Relaxed structures: Ti3Pt

Shear strain was applied to Ti3Pt between [001] and [110]. The strain is the decrease of the right angle between them, in hundredths of a radian. Only the atoms relaxed in the strained cells.

Ti3Pt (Pm-3n), relaxed in BLYP (SIESTA):
{"group": "Pm-3n", "cell": {"a": 5.108}, "sites": [["Pt", "2a", 0, 0, 0], ["Ti", "6c", 0, 0.5, 0.25]]}

Ti3Pt (Pm-3n), +1.5% shear strain between [001] and [110], relaxed in r2SCAN (our DFT code):
{"group": "C2/c", "cell": {"a": 7.103, "b": 7.102, "c": 5.022, "beta": 90.86}, "sites": [["Pt", "4d", 0.25, 0.25, 0.5], ["Ti", "4e", 0, 0.4988, 0.25], ["Ti", "8f", 0.125, 0.125, 0.0012]]}

Ti3Pt (Pm-3n), +1.5% shear strain between [001] and [110], relaxed in PBEsol (our DFT code):
{"group": "C2/c", "cell": {"a": 7.045, "b": 7.045, "c": 4.981, "beta": 90.86}, "sites": [["Pt", "4d", 0.25, 0.25, 0.5], ["Ti", "4e", 0, 0.4991, 0.25], ["Ti", "8f", 0.125, 0.125, 0.0009]]}

Ti3Pt (Pm-3n), +1.5% shear strain between [001] and [110], relaxed in TM (VASP):
{"group": "C2/c", "cell": {"a": 7.084, "b": 7.083, "c": 5.009, "beta": 90.86}, "sites": [["Pt", "4d", 0.25, 0.25, 0.5], ["Ti", "4e", 0, 0.4989, 0.25], ["Ti", "8f", 0.125, 0.125, 0.001]]}

Ti3Pt (Pm-3n), +1.5% shear strain between [001] and [110], relaxed in HSE06 (our DFT code):
{"group": "C2/c", "cell": {"a": 7.089, "b": 7.089, "c": 5.013, "beta": 90.86}, "sites": [["Pt", "4d", 0.25, 0.25, 0.5], ["Ti", "4e", 0, 0.4983, 0.25], ["Ti", "8f", 0.1249, 0.1251, 0.0017]]}

Ti3Pt (Pm-3n), +3% shear strain between [001] and [110], relaxed in r2SCAN (our DFT code):
{"group": "C2/c", "cell": {"a": 7.103, "b": 7.102, "c": 5.023, "beta": 91.72}, "sites": [["Pt", "4d", 0.25, 0.25, 0.5], ["Ti", "4e", 0, 0.4976, 0.25], ["Ti", "8f", 0.1249, 0.1251, 0.0024]]}

Ti3Pt (Pm-3n), +3% shear strain between [001] and [110], relaxed in PBEsol (our DFT code):
{"group": "C2/c", "cell": {"a": 7.045, "b": 7.045, "c": 4.982, "beta": 91.72}, "sites": [["Pt", "4d", 0.25, 0.25, 0.5], ["Ti", "4e", 0, 0.4982, 0.25], ["Ti", "8f", 0.1249, 0.1251, 0.0018]]}

Ti3Pt (Pm-3n), +3% shear strain between [001] and [110], relaxed in TM (VASP):
{"group": "C2/c", "cell": {"a": 7.084, "b": 7.083, "c": 5.009, "beta": 91.72}, "sites": [["Pt", "4d", 0.25, 0.25, 0.5], ["Ti", "4e", 0, 0.4976, 0.25], ["Ti", "8f", 0.1252, 0.1249, 0.0023]]}

Ti3Pt (Pm-3n), +3% shear strain between [001] and [110], relaxed in HSE06 (our DFT code):
{"group": "C2/c", "cell": {"a": 7.09, "b": 7.089, "c": 5.013, "beta": 91.72}, "sites": [["Pt", "4d", 0.25, 0.25, 0.5], ["Ti", "4e", 0, 0.4962, 0.25], ["Ti", "8f", 0.1246, 0.1254, 0.0037]]}

Ti3Pt (Pm-3n), +3% shear strain between [001] and [110], relaxed in BLYP (SIESTA):
{"group": "C2/c", "cell": {"a": 7.225, "b": 7.224, "c": 5.109, "beta": 91.72}, "sites": [["Pt", "4d", 0.25, 0.25, 0.5], ["Ti", "4e", 0, 0.4977, 0.25], ["Ti", "8f", 0.125, 0.1251, 0.0024]]}

Ti3Pt (Pm-3n), +4.5% shear strain between [001] and [110], relaxed in r2SCAN (our DFT code):
{"group": "C2/c", "cell": {"a": 7.104, "b": 7.102, "c": 5.023, "beta": 92.58}, "sites": [["Pt", "4d", 0.25, 0.25, 0.5], ["Ti", "4e", 0, 0.4967, 0.25], ["Ti", "8f", 0.1248, 0.1253, 0.0034]]}

Ti3Pt (Pm-3n), +4.5% shear strain between [001] and [110], relaxed in PBEsol (our DFT code):
{"group": "C2/c", "cell": {"a": 7.046, "b": 7.045, "c": 4.983, "beta": 92.58}, "sites": [["Pt", "4d", 0.25, 0.25, 0.5], ["Ti", "4e", 0, 0.4974, 0.25], ["Ti", "8f", 0.1248, 0.1252, 0.0026]]}

Ti3Pt (Pm-3n), +4.5% shear strain between [001] and [110], relaxed in TM (VASP):
{"group": "C2/c", "cell": {"a": 7.085, "b": 7.083, "c": 5.01, "beta": 92.58}, "sites": [["Pt", "4d", 0.25, 0.25, 0.5], ["Ti", "4e", 0, 0.4969, 0.25], ["Ti", "8f", 0.125, 0.1251, 0.0031]]}

Ti3Pt (Pm-3n), +4.5% shear strain between [001] and [110], relaxed in HSE06 (our DFT code):
{"group": "C2/c", "cell": {"a": 7.091, "b": 7.089, "c": 5.014, "beta": 92.58}, "sites": [["Pt", "4d", 0.25, 0.25, 0.5], ["Ti", "4e", 0, 0.4949, 0.25], ["Ti", "8f", 0.1246, 0.1255, 0.0049]]}

Ti3Pt (Pm-3n), +4.5% shear strain between [001] and [110], relaxed in BLYP (SIESTA):
{"group": "C2/c", "cell": {"a": 7.226, "b": 7.224, "c": 5.109, "beta": 92.58}, "sites": [["Pt", "4d", 0.25, 0.25, 0.5], ["Ti", "4e", 0, 0.4967, 0.25], ["Ti", "8f", 0.1249, 0.1252, 0.0033]]}
